Relaxed structures: AcH2

Films of AcH2 with (111) faces were cut to different thicknesses. Each has the bulk's composition, and bare surfaces. The in-plane lattice was held at the bulk's, and all atoms relaxed.

AcH2 (Fm-3m), relaxed in LDA+SOC (our DFT code):
{"group": "Fm-3m", "cell": {"a": 5.795}, "sites": [["Ac", "4a", 0, 0, 0], ["H", "8c", 0.25, 0.25, 0.25]]}

The (111) surface of AcH2 (Fm-3m), 6.7 Å film, relaxed in r2SCAN (our DFT code):
6
Lattice="4.1855 0 0 -2.0928 3.6248 0 0 0 18.0588" pbc="T T F"
H 0 0 6.46
Ac 2.093 1.208 7.435
H 0 2.417 8.167
H 2.093 1.208 9.892
Ac 0 2.417 10.624
H 0 0 11.599

The (111) surface of AcH2 (Fm-3m), 6.7 Å film, relaxed in PBEsol (VASP):
6
Lattice="4.1289 0 0 -2.0645 3.5758 0 0 0 18.0588" pbc="T T F"
H 0 0 6.514
Ac 2.064 1.192 7.443
H 0 2.384 8.198
H 2.064 1.192 9.861
Ac 0 2.384 10.616
H 0 0 11.544

The (111) surface of AcH2 (Fm-3m), 6.7 Å film, relaxed in LDA+SOC (our DFT code):
6
Lattice="4.0978 0 0 -2.0489 3.5488 0 0 0 18.0588" pbc="T T F"
H 0 0 6.553
Ac 2.049 1.183 7.452
H 0 2.366 8.209
H 2.049 1.183 9.85
Ac 0 2.366 10.607
H 0 0 11.506

The (111) surface of AcH2 (Fm-3m), 10.1 Å film, relaxed in r2SCAN (our DFT code):
9
Lattice="4.1855 0 0 -2.0928 3.6248 0 0 0 21.4313" pbc="T T F"
H 0 0 6.453
Ac 2.093 1.208 7.394
H 0 2.417 8.147
H 2.093 1.208 9.831
Ac 0 2.417 10.716
H 0 0 11.6
H 0 2.417 13.284
Ac 0 0 14.037
H 2.093 1.208 14.978

The (111) surface of AcH2 (Fm-3m), 10.1 Å film, relaxed in PBEsol (VASP):
9
Lattice="4.1289 0 0 -2.0645 3.5758 0 0 0 21.4313" pbc="T T F"
H 0 0 6.531
Ac 2.064 1.192 7.427
H 0 2.384 8.195
H 2.064 1.192 9.842
Ac 0 2.384 10.716
H 0 0 11.589
H 0 2.384 13.236
Ac 0 0 14.004
H 2.064 1.192 14.9

The (111) surface of AcH2 (Fm-3m), 10.1 Å film, relaxed in LDA+SOC (our DFT code):
9
Lattice="4.0978 0 0 -2.0489 3.5488 0 0 0 21.4313" pbc="T T F"
H 0 0 6.583
Ac 2.049 1.183 7.449
H 0 2.366 8.217
H 2.049 1.183 9.849
Ac 0 2.366 10.716
H 0 0 11.583
H 0 2.366 13.214
Ac 0 0 13.982
H 2.049 1.183 14.848

The (111) surface of AcH2 (Fm-3m), 13.5 Å film, relaxed in r2SCAN (our DFT code):
12
Lattice="4.1855 0 0 -2.0928 3.6248 0 0 0 24.8038" pbc="T T F"
H 0 0 6.433
Ac 2.093 1.208 7.383
H 0 2.417 8.11
H 2.093 1.208 9.825
Ac 0 2.417 10.688
H 0 0 11.569
H 0 2.417 13.235
Ac 0 0 14.116
H 2.093 1.208 14.979
H 0 0 16.694
Ac 2.093 1.208 17.42
H 0 2.417 18.371

The (111) surface of AcH2 (Fm-3m), 13.5 Å film, relaxed in PBEsol (VASP):
12
Lattice="4.1289 0 0 -2.0645 3.5758 0 0 0 24.8038" pbc="T T F"
H 0 0 6.532
Ac 2.064 1.192 7.435
H 0 2.384 8.184
H 2.064 1.192 9.853
Ac 0 2.384 10.712
H 0 0 11.573
H 0 2.384 13.23
Ac 0 0 14.092
H 2.064 1.192 14.951
H 0 0 16.62
Ac 2.064 1.192 17.369
H 0 2.384 18.272

The (111) surface of AcH2 (Fm-3m), 13.5 Å film, relaxed in LDA+SOC (our DFT code):
12
Lattice="4.0978 0 0 -2.0489 3.5488 0 0 0 24.8038" pbc="T T F"
H 0 0 6.596
Ac 2.049 1.183 7.47
H 0 2.366 8.221
H 2.049 1.183 9.873
Ac 0 2.366 10.726
H 0 0 11.578
H 0 2.366 13.225
Ac 0 0 14.078
H 2.049 1.183 14.931
H 0 0 16.583
Ac 2.049 1.183 17.333
H 0 2.366 18.208

The (111) surface of AcH2 (Fm-3m), 16.9 Å film, relaxed in r2SCAN (our DFT code):
15
Lattice="4.1855 0 0 -2.0928 3.6248 0 0 0 28.1763" pbc="T T F"
H 0 0 6.408
Ac 2.093 1.208 7.362
H 0 2.417 8.089
H 2.093 1.208 9.803
Ac 0 2.417 10.662
H 0 0 11.532
H 0 2.417 13.221
Ac 0 0 14.088
H 2.093 1.208 14.955
H 0 0 16.645
Ac 2.093 1.208 17.514
H 0 2.417 18.374
H 2.093 1.208 20.087
Ac 0 2.417 20.814
H 0 0 21.768

The (111) surface of AcH2 (Fm-3m), 16.9 Å film, relaxed in PBEsol (VASP):
15
Lattice="4.1289 0 0 -2.0645 3.5758 0 0 0 28.1763" pbc="T T F"
H 0 0 6.534
Ac 2.064 1.192 7.439
H 0 2.384 8.186
H 2.064 1.192 9.855
Ac 0 2.384 10.712
H 0 0 11.563
H 0 2.384 13.236
Ac 0 0 14.088
H 2.064 1.192 14.94
H 0 0 16.613
Ac 2.064 1.192 17.465
H 0 2.384 18.322
H 2.064 1.192 19.99
Ac 0 2.384 20.737
H 0 0 21.642

The (111) surface of AcH2 (Fm-3m), 16.9 Å film, relaxed in LDA+SOC (our DFT code):
15
Lattice="4.0978 0 0 -2.0489 3.5488 0 0 0 28.1763" pbc="T T F"
H 0 0 6.614
Ac 2.049 1.183 7.488
H 0 2.366 8.237
H 2.049 1.183 9.887
Ac 0 2.366 10.739
H 0 0 11.582
H 0 2.366 13.244
Ac 0 0 14.088
H 2.049 1.183 14.932
H 0 0 16.595
Ac 2.049 1.183 17.437
H 0 2.366 18.289
H 2.049 1.183 19.939
Ac 0 2.366 20.688
H 0 0 21.562
